Relaxed structures: NiS2

In NiS2, one Ni atom in 8 was replaced by Co or Sn. All runs used one cell of 24 atoms, in which the atoms and the lattice relaxed.

Co substituting for Ni in NiS2 (Pa-3), 1 in 8, relaxed in PBEsol (VASP):
{"group": "R-3", "cell": {"a": 7.779, "c": 19.085}, "sites": [["Co", "3a", 0, 0, 0], ["Ni", "3b", 0, 0, 0.5], ["Ni", "9d", 0, 0.5, 0.5], ["Ni", "9e", 0, 0.5, 0], ["S", "6c", 0, 0, 0.1957], ["S", "6c", 0, 0, 0.3048], ["S", "18f", 0.018, 0.2604, 0.565], ["S", "18f", 0.0217, 0.2554, 0.064]]}
